Relaxed structures from a DFT study of Ag on W's site in WSe2 (P63/mmc)

They can include metastable forms and reference structures, such as a clean host or a free molecule. Learned potentials proposed many of the starting structures, and made any amorphous part.

A periodic cell (WSe2), relaxed in r2SCAN+rVV10:
{"group": "P2_1/m", "cell": {"a": 3.3, "b": 13.151, "c": 3.3, "beta": 120.0}, "sites": [["Se", "4f", 0.1663, 0.6238, 0.3325], ["W", "2e", 0.166, 0.25, 0.3311]]}

A periodic cell (1 Ag, 36 Se and 17 W atoms, charge -3), relaxed in r2SCAN+rVV10:
54
Lattice="9.9001 0 0 4.95 8.5737 0 0 0 13.1509" pbc="T T T"
Se 1.804 0.79 1.54
Se 11.536 6.675 1.548
Se 8.219 0.92 1.623
Se 4.965 0.952 1.645
Se 6.582 3.833 1.621
Se 9.843 3.97 1.568
Se 8.3 6.672 1.556
Se 3.256 3.807 1.66
Se 4.953 6.716 1.67
W 3.304 1.87 3.294
W 6.578 1.939 3.273
Ag 10.301 2.084 3.307
W 4.932 4.77 3.287
W 8.196 4.873 3.282
W 11.509 4.876 3.29
W 6.74 7.537 3.294
W 9.924 7.561 3.286
W 13.083 7.561 3.282
Se 8.264 0.938 4.881
Se 4.984 0.953 4.924
Se 3.257 3.813 4.92
Se 6.588 3.826 4.941
Se 4.95 6.711 4.91
Se 9.843 3.983 5.017
Se 8.306 6.661 5.016
Se 11.54 6.68 5.022
Se 1.835 0.779 5.074
Se 3.306 1.908 8.195
Se 6.609 1.904 8.193
Se 9.905 1.908 8.199
Se 4.952 4.767 8.199
Se 8.254 4.765 8.191
Se 11.548 4.767 8.188
Se 6.604 7.625 8.195
Se 9.903 7.628 8.203
Se 13.203 7.63 8.188
W 1.668 0.958 9.863
W 4.965 0.969 9.866
W 8.256 0.958 9.864
W 3.299 3.818 9.864
W 6.612 3.813 9.862
W 9.909 3.827 9.863
W 4.958 6.68 9.863
W 8.253 6.671 9.863
W 11.567 6.671 9.863
Se 3.304 1.906 11.535
Se 6.613 1.904 11.54
Se 9.905 1.909 11.525
Se 4.952 4.765 11.525
Se 8.253 4.764 11.534
Se 11.549 4.768 11.535
Se 6.606 7.627 11.533
Se 9.906 7.621 11.526
Se 13.205 7.63 11.537

A periodic cell (1 Ag, 36 Se and 17 W atoms, charge -3, atomic moments summing to 1.7 μB), relaxed in r2SCAN+rVV10:
54
Lattice="9.9001 0 0 4.95 8.5737 0 0 0 13.1509" pbc="T T T"
Se 1.792 0.811 1.54
Se 9.844 3.996 1.544
Se 4.966 0.942 1.589
Se 8.241 0.96 1.637
Se 6.593 3.817 1.63
Se 4.953 6.675 1.645
Se 8.281 6.686 1.572
Se 11.55 6.694 1.594
Se 3.248 3.781 1.671
W 3.348 1.815 3.294
W 6.538 1.899 3.271
Ag 10.294 2.098 3.316
W 4.934 4.754 3.284
W 11.491 4.843 3.289
W 8.201 4.872 3.282
W 6.686 7.532 3.29
W 9.905 7.624 3.285
W 13.158 7.583 3.281
Se 8.274 0.971 4.892
Se 3.252 3.787 4.908
Se 6.597 3.811 4.927
Se 4.948 6.675 4.927
Se 4.991 0.944 4.979
Se 9.844 4.01 5.037
Se 8.285 6.681 5
Se 11.556 6.7 4.974
Se 1.819 0.797 5.064
Se 3.306 1.904 8.193
Se 6.609 1.904 8.193
Se 9.906 1.908 8.198
Se 4.951 4.766 8.2
Se 8.255 4.766 8.193
Se 11.552 4.767 8.192
Se 6.602 7.625 8.194
Se 9.902 7.628 8.201
Se 13.205 7.633 8.188
W 1.666 0.957 9.863
W 4.962 0.967 9.866
W 8.259 0.959 9.864
W 3.304 3.813 9.863
W 6.611 3.814 9.863
W 9.909 3.826 9.863
W 4.956 6.68 9.864
W 8.252 6.672 9.863
W 11.567 6.677 9.862
Se 3.303 1.903 11.536
Se 6.611 1.904 11.54
Se 9.905 1.91 11.528
Se 4.952 4.764 11.527
Se 8.254 4.764 11.532
Se 11.553 4.768 11.532
Se 6.604 7.625 11.534
Se 9.906 7.62 11.526
Se 13.204 7.631 11.536

A periodic cell (1 Ag, 36 Se and 17 W atoms, charge -1), relaxed in r2SCAN+rVV10:
54
Lattice="9.9001 0 0 4.95 8.5737 0 0 0 13.1509" pbc="T T T"
Se 1.85 0.765 1.484
Se 9.839 4.078 1.488
Se 8.273 6.681 1.538
Se 5.01 0.95 1.62
Se 3.249 3.784 1.639
Se 6.595 3.788 1.649
Se 4.928 6.67 1.649
Se 11.575 6.724 1.617
Se 8.309 0.985 1.743
Ag 10.205 2.077 3.115
W 3.306 1.806 3.247
W 11.465 4.821 3.249
W 6.566 1.893 3.333
W 4.927 4.746 3.288
W 8.175 4.898 3.289
W 6.681 7.485 3.286
W 9.888 7.614 3.282
W 13.171 7.591 3.335
Se 3.218 3.764 4.882
Se 1.748 0.808 4.973
Se 4.924 0.94 4.955
Se 8.148 0.888 5.047
Se 6.587 3.812 4.952
Se 9.829 3.97 4.971
Se 4.946 6.653 4.951
Se 8.274 6.684 5.023
Se 11.524 6.654 4.958
Se 3.293 1.9 8.178
Se 6.594 1.901 8.176
Se 9.897 1.902 8.177
Se 4.939 4.756 8.179
Se 8.242 4.757 8.178
Se 11.543 4.758 8.176
Se 6.591 7.617 8.18
Se 9.896 7.62 8.181
Se 13.194 7.619 8.174
W 1.651 0.951 9.844
W 4.95 0.956 9.843
W 8.249 0.953 9.839
W 3.294 3.808 9.843
W 6.595 3.808 9.842
W 9.899 3.813 9.842
W 4.945 6.666 9.842
W 8.245 6.667 9.84
W 11.552 6.667 9.841
Se 3.296 1.899 11.509
Se 6.598 1.899 11.508
Se 9.894 1.902 11.508
Se 4.941 4.756 11.506
Se 8.24 4.758 11.5
Se 11.544 4.76 11.507
Se 6.592 7.612 11.503
Se 9.897 7.615 11.502
Se 13.194 7.62 11.506

A periodic cell (1 Ag, 36 Se and 17 W atoms, charge -1, atomic moments summing to 1.6 μB), relaxed in r2SCAN+rVV10:
54
Lattice="9.9001 0 0 4.95 8.5737 0 0 0 13.1509" pbc="T T T"
Se 1.778 0.886 1.593
Se 4.95 0.931 1.58
Se 8.114 0.875 1.583
Se 3.299 3.817 1.64
Se 6.632 3.814 1.641
Se 9.908 3.938 1.613
Se 4.963 6.697 1.636
Se 8.283 6.684 1.577
Se 11.524 6.682 1.571
Ag 9.787 1.799 3.287
W 3.381 1.89 3.277
W 6.515 1.888 3.286
W 4.963 4.776 3.282
W 8.25 4.862 3.292
W 11.57 4.857 3.281
W 6.684 7.567 3.281
W 9.903 7.619 3.284
W 13.13 7.553 3.281
Se 3.297 3.815 4.918
Se 6.625 3.817 4.933
Se 4.964 6.696 4.929
Se 1.772 0.888 4.962
Se 4.937 0.932 4.987
Se 8.115 0.878 4.978
Se 9.906 3.958 4.976
Se 8.281 6.692 4.991
Se 11.525 6.676 4.995
Se 3.3 1.907 8.199
Se 6.6 1.906 8.199
Se 9.901 1.906 8.198
Se 4.95 4.765 8.198
Se 8.252 4.764 8.195
Se 11.549 4.762 8.195
Se 6.6 7.623 8.198
Se 9.9 7.625 8.202
Se 13.2 7.623 8.197
W 1.658 0.959 9.862
W 4.955 0.963 9.862
W 8.257 0.959 9.861
W 3.306 3.817 9.861
W 6.608 3.818 9.86
W 9.907 3.819 9.859
W 4.957 6.675 9.86
W 8.254 6.673 9.86
W 11.559 6.671 9.859
Se 3.299 1.906 11.526
Se 6.601 1.906 11.523
Se 9.901 1.907 11.523
Se 4.952 4.764 11.522
Se 8.252 4.762 11.524
Se 11.55 4.763 11.523
Se 6.601 7.622 11.524
Se 9.903 7.619 11.52
Se 13.201 7.621 11.522

A periodic cell (1 Ag, 36 Se and 17 W atoms, charge -1, atomic moments summing to 3.3 μB), relaxed in r2SCAN+rVV10:
54
Lattice="9.9001 0 0 4.95 8.5737 0 0 0 13.1509" pbc="T T T"
Se 1.768 0.886 1.582
Se 4.964 0.936 1.588
Se 8.142 0.896 1.564
Se 3.282 3.806 1.646
Se 6.617 3.818 1.639
Se 9.899 3.942 1.587
Se 4.959 6.68 1.639
Se 8.273 6.683 1.59
Se 11.543 6.695 1.591
Ag 9.804 1.802 3.284
W 3.362 1.865 3.284
W 6.547 1.887 3.282
W 4.947 4.761 3.284
W 8.254 4.838 3.287
W 11.538 4.839 3.284
W 6.663 7.585 3.282
W 9.904 7.625 3.284
W 13.155 7.589 3.286
Se 3.282 3.805 4.922
Se 6.616 3.817 4.929
Se 4.96 6.68 4.929
Se 1.766 0.89 4.984
Se 4.966 0.936 4.979
Se 8.144 0.896 5.004
Se 9.897 3.95 4.986
Se 8.271 6.689 4.978
Se 11.542 6.694 4.978
Se 3.3 1.905 8.197
Se 6.601 1.906 8.199
Se 9.902 1.907 8.197
Se 4.95 4.764 8.197
Se 8.251 4.764 8.195
Se 11.549 4.763 8.194
Se 6.599 7.623 8.197
Se 9.899 7.622 8.201
Se 13.201 7.623 8.197
W 1.658 0.958 9.86
W 4.956 0.961 9.861
W 8.258 0.96 9.86
W 3.306 3.817 9.86
W 6.607 3.818 9.859
W 9.906 3.82 9.859
W 4.957 6.674 9.861
W 8.253 6.673 9.86
W 11.558 6.673 9.859
Se 3.299 1.905 11.524
Se 6.602 1.906 11.523
Se 9.901 1.907 11.522
Se 4.95 4.763 11.522
Se 8.251 4.763 11.523
Se 11.549 4.764 11.523
Se 6.601 7.622 11.524
Se 9.9 7.62 11.519
Se 13.2 7.622 11.521

A periodic cell (1 Ag, 36 Se and 17 W atoms, charge +1), relaxed in r2SCAN+rVV10:
54
Lattice="9.9001 0 0 4.95 8.5737 0 0 0 13.1509" pbc="T T T"
Se 8.288 6.702 1.531
Se 1.768 0.827 1.607
Se 4.969 0.929 1.579
Se 6.612 3.8 1.639
Se 9.87 4.026 1.591
Se 4.954 6.642 1.622
Se 11.529 6.707 1.566
Se 8.242 0.911 1.656
Se 3.24 3.772 1.665
W 3.356 1.804 3.287
W 6.537 1.883 3.29
Ag 9.765 2.018 3.297
W 4.943 4.744 3.288
W 8.191 4.922 3.29
W 11.521 4.884 3.288
W 6.671 7.472 3.285
W 13.17 7.524 3.286
W 9.904 7.629 3.288
Se 8.236 0.911 4.925
Se 3.241 3.771 4.91
Se 6.61 3.802 4.941
Se 4.954 6.644 4.948
Se 1.766 0.826 4.964
Se 4.965 0.927 4.997
Se 9.871 4.03 4.991
Se 8.286 6.704 5.043
Se 11.533 6.709 5.009
Se 3.3 1.902 8.202
Se 6.603 1.903 8.202
Se 9.904 1.903 8.199
Se 4.949 4.758 8.201
Se 8.248 4.76 8.204
Se 11.552 4.76 8.203
Se 6.599 7.617 8.204
Se 9.903 7.622 8.208
Se 13.203 7.62 8.203
W 1.656 0.954 9.865
W 4.957 0.958 9.864
W 8.26 0.957 9.864
W 3.306 3.811 9.864
W 6.604 3.811 9.864
W 9.905 3.812 9.863
W 4.956 6.667 9.864
W 8.254 6.67 9.864
W 11.559 6.67 9.864
Se 3.301 1.902 11.527
Se 6.603 1.902 11.527
Se 9.904 1.904 11.528
Se 4.949 4.757 11.527
Se 8.249 4.76 11.523
Se 11.552 4.76 11.524
Se 6.599 7.616 11.524
Se 9.905 7.619 11.52
Se 13.204 7.619 11.525

A periodic cell (1 Ag, 36 Se and 17 W atoms, charge +1, atomic moments summing to 1.5 μB), relaxed in r2SCAN+rVV10:
54
Lattice="9.9001 0 0 4.95 8.5737 0 0 0 13.1509" pbc="T T T"
Se 8.294 6.697 1.509
Se 1.782 0.795 1.594
Se 4.965 0.936 1.589
Se 6.59 3.81 1.621
Se 9.832 4.01 1.599
Se 4.943 6.653 1.615
Se 11.536 6.697 1.587
Se 8.253 0.949 1.677
Se 3.246 3.783 1.658
W 3.341 1.821 3.287
W 6.534 1.913 3.284
Ag 10.143 2.056 3.292
W 4.938 4.755 3.284
W 11.497 4.848 3.285
W 8.139 4.929 3.287
W 6.681 7.44 3.281
W 9.89 7.62 3.284
W 13.177 7.551 3.28
Se 8.259 0.954 4.881
Se 3.248 3.784 4.912
Se 6.59 3.809 4.948
Se 4.942 6.655 4.947
Se 1.78 0.797 4.97
Se 4.968 0.934 4.979
Se 9.833 4.024 4.982
Se 11.541 6.7 4.979
Se 8.292 6.701 5.059
Se 3.293 1.9 8.199
Se 6.596 1.901 8.2
Se 9.895 1.901 8.199
Se 4.94 4.756 8.201
Se 8.241 4.758 8.203
Se 11.544 4.76 8.199
Se 6.592 7.616 8.204
Se 9.897 7.621 8.205
Se 13.194 7.619 8.199
W 1.651 0.955 9.861
W 4.952 0.959 9.86
W 8.252 0.956 9.86
W 3.299 3.811 9.86
W 6.598 3.811 9.861
W 9.901 3.813 9.858
W 4.948 6.669 9.859
W 8.25 6.671 9.86
W 11.555 6.67 9.86
Se 3.294 1.901 11.521
Se 6.596 1.9 11.521
Se 9.894 1.902 11.52
Se 4.94 4.757 11.519
Se 8.243 4.758 11.516
Se 11.543 4.759 11.52
Se 6.592 7.615 11.518
Se 9.898 7.618 11.515
Se 13.195 7.619 11.52

A periodic cell (1 Ag, 36 Se and 17 W atoms, charge -2, atomic moments summing to 0.8 μB), relaxed in r2SCAN+rVV10:
54
Lattice="9.9001 0 0 4.95 8.5737 0 0 0 13.1509" pbc="T T T"
Se 1.794 0.793 1.527
Se 8.198 0.912 1.567
Se 4.947 0.953 1.617
Se 6.599 3.83 1.621
Se 9.85 3.943 1.622
Se 4.952 6.667 1.62
Se 8.296 6.669 1.564
Se 11.539 6.676 1.582
Se 3.238 3.788 1.673
W 6.58 1.919 3.247
W 13.158 7.578 3.248
W 3.308 1.835 3.299
W 4.932 4.758 3.278
W 11.489 4.85 3.306
W 8.205 4.874 3.299
W 6.687 7.525 3.261
W 9.913 7.609 3.28
Ag 10.267 2.088 3.382
Se 5.01 0.959 4.933
Se 8.296 0.966 4.856
Se 3.259 3.797 4.919
Se 6.592 3.806 4.928
Se 4.948 6.685 4.908
Se 1.824 0.791 5.041
Se 8.28 6.698 4.998
Se 11.571 6.718 4.974
Se 9.844 4.066 5.084
Se 3.306 1.906 8.2
Se 6.608 1.905 8.201
Se 9.906 1.907 8.203
Se 4.953 4.766 8.205
Se 8.252 4.768 8.198
Se 11.552 4.768 8.195
Se 6.604 7.624 8.204
Se 9.904 7.627 8.207
Se 13.205 7.63 8.198
W 1.666 0.959 9.867
W 4.963 0.967 9.869
W 8.259 0.959 9.869
W 3.305 3.816 9.865
W 6.612 3.815 9.867
W 9.91 3.825 9.862
W 4.958 6.679 9.867
W 8.255 6.673 9.867
W 11.567 6.675 9.865
Se 3.304 1.906 11.535
Se 6.61 1.904 11.54
Se 9.906 1.911 11.528
Se 4.952 4.763 11.527
Se 8.256 4.763 11.531
Se 11.553 4.766 11.531
Se 6.605 7.625 11.535
Se 9.907 7.623 11.528
Se 13.204 7.628 11.537

A periodic cell (1 Ag, 36 Se and 17 W atoms, charge -2, atomic moments summing to 2.4 μB), relaxed in r2SCAN+rVV10:
54
Lattice="9.9001 0 0 4.95 8.5737 0 0 0 13.1509" pbc="T T T"
Se 1.769 0.845 1.58
Se 4.966 0.936 1.575
Se 8.21 0.931 1.643
Se 6.604 3.816 1.635
Se 9.864 3.966 1.579
Se 4.957 6.671 1.638
Se 8.289 6.692 1.568
Se 11.54 6.689 1.579
Se 3.266 3.793 1.665
W 3.369 1.836 3.292
W 6.52 1.897 3.277
Ag 10.271 2.096 3.317
W 4.945 4.758 3.285
W 8.201 4.885 3.286
W 11.519 4.855 3.292
W 6.683 7.519 3.288
W 9.906 7.624 3.285
W 13.152 7.558 3.276
Se 8.242 0.95 4.88
Se 3.271 3.797 4.915
Se 6.606 3.812 4.93
Se 4.95 6.673 4.93
Se 1.79 0.833 5.019
Se 4.979 0.935 4.994
Se 9.867 3.992 5.015
Se 8.29 6.693 5.006
Se 11.551 6.703 4.989
Se 3.306 1.908 8.198
Se 6.608 1.905 8.195
Se 9.905 1.909 8.198
Se 4.953 4.766 8.199
Se 8.254 4.764 8.199
Se 11.554 4.766 8.195
Se 6.602 7.623 8.199
Se 9.906 7.627 8.203
Se 13.204 7.63 8.194
W 1.663 0.96 9.862
W 4.962 0.966 9.865
W 8.26 0.961 9.863
W 3.308 3.818 9.863
W 6.61 3.815 9.863
W 9.911 3.822 9.863
W 4.957 6.678 9.863
W 8.258 6.675 9.863
W 11.566 6.675 9.862
Se 3.303 1.907 11.53
Se 6.61 1.905 11.534
Se 9.905 1.909 11.527
Se 4.953 4.765 11.527
Se 8.254 4.764 11.527
Se 11.554 4.766 11.528
Se 6.603 7.624 11.526
Se 9.907 7.622 11.524
Se 13.204 7.628 11.532

A periodic cell (1 Ag, 36 Se and 17 W atoms, atomic moments summing to 0.7 μB), relaxed in r2SCAN+rVV10:
54
Lattice="9.9001 0 0 4.95 8.5737 0 0 0 13.1509" pbc="T T T"
Se 1.831 0.785 1.511
Se 9.852 4.06 1.507
Se 8.288 6.693 1.511
Se 5.015 0.946 1.604
Se 3.272 3.795 1.628
Se 6.607 3.783 1.645
Se 4.929 6.671 1.638
Se 11.572 6.732 1.602
Se 8.308 0.978 1.758
Ag 10.266 2.119 3.124
W 3.336 1.819 3.243
W 11.49 4.842 3.239
W 6.558 1.892 3.335
W 4.944 4.753 3.284
W 8.164 4.927 3.279
W 6.689 7.459 3.273
W 9.887 7.618 3.28
W 13.173 7.576 3.332
Se 1.714 0.837 4.918
Se 3.236 3.775 4.88
Se 9.837 3.947 4.929
Se 4.923 0.936 4.97
Se 8.139 0.878 5.036
Se 6.598 3.814 4.952
Se 4.952 6.652 4.952
Se 8.28 6.696 5.036
Se 11.521 6.655 4.968
Se 3.297 1.903 8.179
Se 6.598 1.903 8.177
Se 9.9 1.904 8.177
Se 4.943 4.758 8.179
Se 8.247 4.759 8.181
Se 11.547 4.76 8.178
Se 6.596 7.62 8.183
Se 9.901 7.623 8.183
Se 13.199 7.62 8.177
W 1.653 0.956 9.844
W 4.954 0.959 9.841
W 8.254 0.956 9.839
W 3.3 3.811 9.842
W 6.599 3.811 9.841
W 9.903 3.813 9.842
W 4.949 6.668 9.841
W 8.252 6.67 9.84
W 11.557 6.67 9.841
Se 3.3 1.903 11.506
Se 6.602 1.902 11.505
Se 9.897 1.904 11.508
Se 4.946 4.759 11.504
Se 8.244 4.761 11.498
Se 11.549 4.763 11.505
Se 6.595 7.615 11.499
Se 9.902 7.619 11.499
Se 13.199 7.622 11.505

A periodic cell (1 Ag, 36 Se and 17 W atoms, atomic moments summing to 2.3 μB), relaxed in r2SCAN+rVV10:
54
Lattice="9.9001 0 0 4.95 8.5737 0 0 0 13.1509" pbc="T T T"
Se 8.294 6.691 1.507
Se 1.774 0.812 1.59
Se 4.944 0.928 1.579
Se 3.272 3.798 1.64
Se 6.601 3.803 1.621
Se 9.844 3.982 1.593
Se 4.944 6.674 1.62
Se 11.52 6.677 1.571
Se 8.215 0.927 1.666
W 3.35 1.86 3.276
W 6.51 1.896 3.276
Ag 10.098 2.015 3.278
W 4.95 4.764 3.275
W 11.535 4.84 3.276
W 8.165 4.925 3.276
W 6.699 7.461 3.274
W 13.141 7.539 3.272
W 9.877 7.603 3.275
Se 8.222 0.931 4.87
Se 3.274 3.799 4.911
Se 6.602 3.802 4.93
Se 4.943 6.675 4.929
Se 1.776 0.81 4.966
Se 4.943 0.926 4.972
Se 9.844 3.988 4.961
Se 8.293 6.692 5.043
Se 11.524 6.679 4.979
Se 3.294 1.901 8.185
Se 6.597 1.901 8.185
Se 9.896 1.901 8.185
Se 4.943 4.758 8.185
Se 8.243 4.758 8.188
Se 11.545 4.758 8.184
Se 6.593 7.617 8.189
Se 9.897 7.621 8.19
Se 13.195 7.62 8.184
W 1.651 0.955 9.847
W 4.952 0.959 9.847
W 8.253 0.955 9.847
W 3.3 3.811 9.847
W 6.599 3.811 9.847
W 9.902 3.812 9.846
W 4.95 6.669 9.846
W 8.251 6.67 9.847
W 11.555 6.668 9.846
Se 3.294 1.901 11.509
Se 6.597 1.9 11.509
Se 9.896 1.902 11.509
Se 4.943 4.758 11.508
Se 8.244 4.758 11.505
Se 11.545 4.758 11.508
Se 6.593 7.616 11.506
Se 9.899 7.617 11.503
Se 13.195 7.618 11.508

A periodic cell (1 Ag, 36 Se and 17 W atoms, charge +2, atomic moments summing to 2.5 μB), relaxed in r2SCAN+rVV10:
54
Lattice="9.9001 0 0 4.95 8.5737 0 0 0 13.1509" pbc="T T T"
Se 8.279 6.7 1.543
Se 1.705 0.886 1.648
Se 4.95 0.936 1.581
Se 8.191 0.856 1.636
Se 3.317 3.806 1.624
Se 6.648 3.788 1.642
Se 9.917 3.968 1.61
Se 4.966 6.652 1.621
Se 11.512 6.69 1.558
W 3.357 1.887 3.27
W 6.534 1.855 3.297
Ag 9.616 2.067 3.304
W 4.979 4.75 3.284
W 8.252 4.899 3.292
W 11.597 4.852 3.276
W 6.671 7.513 3.285
W 13.156 7.507 3.28
W 9.884 7.628 3.284
Se 1.671 0.896 4.901
Se 3.308 3.804 4.929
Se 6.643 3.796 4.941
Se 4.965 6.647 4.946
Se 8.164 0.847 4.965
Se 4.918 0.937 4.988
Se 9.918 3.981 4.962
Se 8.278 6.708 5.026
Se 11.516 6.69 5.009
Se 3.3 1.899 8.207
Se 6.603 1.899 8.205
Se 9.905 1.901 8.206
Se 4.956 4.756 8.209
Se 8.253 4.762 8.208
Se 11.556 4.757 8.208
Se 6.603 7.62 8.206
Se 9.904 7.62 8.213
Se 13.207 7.618 8.21
W 1.659 0.953 9.868
W 4.956 0.957 9.867
W 8.259 0.958 9.866
W 3.311 3.809 9.867
W 6.613 3.807 9.866
W 9.908 3.81 9.865
W 4.962 6.67 9.867
W 8.255 6.673 9.869
W 11.563 6.668 9.867
Se 3.3 1.9 11.53
Se 6.605 1.9 11.529
Se 9.904 1.902 11.528
Se 4.957 4.756 11.525
Se 8.253 4.76 11.525
Se 11.556 4.757 11.524
Se 6.603 7.621 11.529
Se 9.906 7.617 11.52
Se 13.205 7.619 11.524

A periodic cell (1 Ag, 36 Se and 17 W atoms, charge +2, atomic moments summing to 0.9 μB), relaxed in r2SCAN+rVV10:
54
Lattice="9.9001 0 0 4.95 8.5737 0 0 0 13.1509" pbc="T T T"
Se 8.283 6.701 1.545
Se 11.516 6.717 1.523
Se 1.7 0.859 1.628
Se 4.94 0.939 1.577
Se 8.217 0.854 1.636
Se 6.64 3.787 1.642
Se 9.919 4.013 1.601
Se 4.964 6.625 1.609
Se 3.261 3.768 1.659
W 3.351 1.824 3.302
W 6.543 1.844 3.282
Ag 9.612 2.117 3.278
W 4.954 4.741 3.281
W 8.249 4.912 3.284
W 11.578 4.923 3.282
W 6.645 7.499 3.264
W 13.152 7.476 3.276
W 9.907 7.639 3.282
Se 1.716 0.873 4.939
Se 8.227 0.852 4.92
Se 3.266 3.784 4.918
Se 6.64 3.788 4.922
Se 4.967 6.634 4.94
Se 4.962 0.934 4.996
Se 9.913 4.032 4.977
Se 8.271 6.72 5.014
Se 11.517 6.719 5.038
Se 3.301 1.898 8.209
Se 6.603 1.898 8.211
Se 9.906 1.901 8.208
Se 4.956 4.755 8.213
Se 8.251 4.761 8.214
Se 11.555 4.757 8.212
Se 6.602 7.617 8.212
Se 9.902 7.62 8.218
Se 13.209 7.618 8.215
W 1.66 0.951 9.871
W 4.955 0.956 9.872
W 8.262 0.959 9.87
W 3.311 3.809 9.868
W 6.612 3.806 9.871
W 9.907 3.809 9.868
W 4.962 6.666 9.873
W 8.254 6.673 9.873
W 11.563 6.668 9.869
Se 3.3 1.899 11.53
Se 6.605 1.898 11.531
Se 9.906 1.903 11.531
Se 4.955 4.753 11.528
Se 8.252 4.759 11.526
Se 11.556 4.757 11.524
Se 6.603 7.62 11.532
Se 9.906 7.616 11.521
Se 13.205 7.618 11.524

A periodic cell (1 Ag, 36 Se and 17 W atoms, charge -4, atomic moments summing to 0.9 μB), relaxed in r2SCAN+rVV10:
54
Lattice="9.9001 0 0 4.95 8.5737 0 0 0 13.1509" pbc="T T T"
Se 4.949 0.926 1.518
Se 9.874 4.058 1.48
Se 1.724 0.853 1.579
Se 8.222 0.911 1.644
Se 4.95 6.616 1.619
Se 8.25 6.717 1.569
Se 11.553 6.716 1.592
Se 3.253 3.763 1.659
Se 6.641 3.781 1.653
W 3.399 1.792 3.276
W 6.475 1.816 3.273
Ag 9.999 2.167 3.256
W 4.943 4.725 3.277
W 11.504 4.846 3.271
W 8.276 4.894 3.271
W 6.623 7.516 3.281
W 13.189 7.521 3.289
W 9.88 7.669 3.276
Se 8.213 0.9 4.931
Se 3.248 3.766 4.89
Se 6.649 3.778 4.888
Se 1.713 0.861 4.96
Se 4.956 0.924 5.033
Se 4.954 6.608 4.952
Se 8.255 6.712 4.984
Se 11.541 6.699 4.963
Se 9.873 4.038 5.057
Se 3.294 1.892 8.17
Se 6.604 1.891 8.171
Se 9.899 1.902 8.181
Se 4.947 4.755 8.178
Se 8.245 4.758 8.175
Se 11.548 4.756 8.172
Se 6.593 7.616 8.17
Se 9.894 7.619 8.18
Se 13.198 7.624 8.163
W 1.658 0.943 9.846
W 8.251 0.948 9.846
W 4.951 0.959 9.848
W 3.301 3.799 9.846
W 6.603 3.799 9.847
W 9.902 3.822 9.848
W 4.949 6.67 9.848
W 8.242 6.665 9.846
W 11.561 6.666 9.842
Se 3.292 1.893 11.526
Se 6.605 1.89 11.529
Se 9.899 1.902 11.512
Se 4.949 4.755 11.515
Se 8.243 4.757 11.516
Se 11.551 4.761 11.515
Se 6.596 7.618 11.524
Se 9.9 7.613 11.512
Se 13.195 7.622 11.52

A periodic cell (1 Ag, 36 Se and 17 W atoms, charge -5), relaxed in r2SCAN+rVV10:
54
Lattice="9.9001 0 0 4.95 8.5737 0 0 0 13.1509" pbc="T T T"
Se 4.961 0.926 1.542
Se 9.884 4.031 1.505
Se 1.749 0.863 1.586
Se 8.181 0.899 1.618
Se 6.614 3.804 1.636
Se 4.955 6.659 1.647
Se 8.264 6.701 1.573
Se 11.547 6.715 1.556
Se 3.255 3.777 1.656
Ag 9.946 2.034 3.241
W 3.398 1.816 3.28
W 6.486 1.861 3.274
W 4.939 4.741 3.28
W 8.251 4.876 3.267
W 11.519 4.886 3.27
W 6.671 7.54 3.296
W 13.131 7.518 3.297
W 9.905 7.63 3.28
Se 3.248 3.781 4.897
Se 6.626 3.801 4.906
Se 4.956 6.642 4.943
Se 1.756 0.858 4.989
Se 4.97 0.924 5.016
Se 8.178 0.882 4.964
Se 9.884 3.971 4.999
Se 8.275 6.683 4.988
Se 11.53 6.687 5.008
Se 3.294 1.898 8.159
Se 6.608 1.89 8.163
Se 9.904 1.908 8.191
Se 4.95 4.762 8.175
Se 8.242 4.761 8.161
Se 11.551 4.756 8.161
Se 6.598 7.61 8.16
Se 9.9 7.622 8.183
Se 13.192 7.625 8.152
W 1.676 0.931 9.841
W 8.242 0.941 9.843
W 4.948 0.978 9.845
W 3.295 3.799 9.843
W 6.611 3.796 9.843
W 9.898 3.848 9.847
W 4.946 6.685 9.844
W 8.238 6.657 9.843
W 11.57 6.654 9.842
Se 3.292 1.899 11.53
Se 6.607 1.891 11.532
Se 9.904 1.906 11.496
Se 4.95 4.763 11.51
Se 8.238 4.761 11.526
Se 11.553 4.76 11.524
Se 6.6 7.614 11.526
Se 9.902 7.62 11.505
Se 13.192 7.628 11.525

A periodic cell (1 Ag, 36 Se and 17 W atoms, charge +2, atomic moments summing to 2.4 μB), relaxed in r2SCAN+rVV10:
54
Lattice="9.9001 0 0 4.95 8.5737 0 0 0 13.1509" pbc="T T T"
Se 1.74 0.815 1.535
Se 4.901 0.903 1.547
Se 8.092 0.889 1.536
Se 8.241 6.645 1.502
Se 11.478 6.656 1.541
Se 3.198 3.758 1.631
Se 6.54 3.791 1.597
Se 9.818 3.902 1.593
Se 4.898 6.66 1.596
W 6.463 1.864 3.248
W 6.649 7.495 3.237
W 13.083 7.566 3.236
W 3.319 1.799 3.271
Ag 9.918 1.813 3.259
W 4.884 4.738 3.251
W 11.47 4.846 3.261
W 8.127 4.87 3.259
W 9.848 7.589 3.253
Se 8.135 0.92 4.896
Se 3.204 3.774 4.892
Se 6.542 3.789 4.906
Se 9.82 3.95 4.943
Se 4.895 6.671 4.889
Se 1.74 0.838 4.962
Se 4.922 0.901 4.961
Se 8.227 6.667 5.004
Se 11.492 6.681 4.96
Se 3.305 1.901 8.168
Se 6.606 1.901 8.168
Se 9.907 1.901 8.165
Se 4.954 4.762 8.168
Se 8.256 4.759 8.168
Se 11.554 4.759 8.166
Se 6.605 7.618 8.172
Se 9.905 7.621 8.174
Se 13.206 7.621 8.167
W 1.659 0.954 9.829
W 4.96 0.958 9.828
W 8.263 0.956 9.828
W 3.31 3.813 9.826
W 6.609 3.812 9.825
W 9.91 3.812 9.825
W 4.958 6.672 9.828
W 8.26 6.669 9.827
W 11.562 6.668 9.826
Se 3.304 1.904 11.487
Se 6.606 1.905 11.486
Se 9.906 1.903 11.49
Se 4.953 4.761 11.486
Se 8.255 4.758 11.484
Se 11.554 4.76 11.486
Se 6.605 7.617 11.486
Se 9.909 7.618 11.482
Se 13.203 7.619 11.486
